Relaxed structures: SiO2

Biaxial strain was applied to SiO2 in the (100) plane. Positive strain is tensile. The atoms and the rest of the lattice relaxed, so that the only stress is the imposed one.

SiO2 (C2221), +1% biaxial strain in the (100) plane, relaxed in PBE (VASP):
{"group": "C222_1", "cell": {"a": 5.076, "b": 9.012, "c": 8.47}, "sites": [["O", "4a", 0.1429, 0.5, 0.5], ["O", "4b", 0, 0.342, 0.25], ["O", "8c", 0.1941, 0.2781, 0.9652], ["Si", "8c", 0.062, 0.3356, 0.4373]]}

SiO2 (C2221), +2% biaxial strain in the (100) plane, relaxed in PBE (VASP):
{"group": "C222_1", "cell": {"a": 5.103, "b": 9.102, "c": 8.553}, "sites": [["O", "4a", 0.1184, 0.5, 0.5], ["O", "4b", 0, 0.341, 0.25], ["O", "8c", 0.2095, 0.2754, 0.9722], ["Si", "8c", 0.0486, 0.3357, 0.4372]]}

SiO2 (C2221), +3% biaxial strain in the (100) plane, relaxed in PBE (VASP):
{"group": "C222_1", "cell": {"a": 5.143, "b": 9.191, "c": 8.637}, "sites": [["O", "4a", 0.077, 0.5, 0.5], ["O", "4b", 0, 0.3391, 0.25], ["O", "8c", 0.2452, 0.2738, 0.9871], ["Si", "8c", 0.0216, 0.3356, 0.4373]]}

SiO2 (C2221), +3% biaxial strain in the (100) plane, other dimensions held, relaxed in PBE (VASP):
{"group": "C222_1", "cell": {"a": 5.048, "b": 9.191, "c": 8.637}, "sites": [["O", "4a", 0.1051, 0.5, 0.5], ["O", "4b", 0, 0.3426, 0.25], ["O", "8c", 0.2284, 0.2773, 0.9781], ["Si", "8c", 0.0368, 0.3369, 0.4367]]}
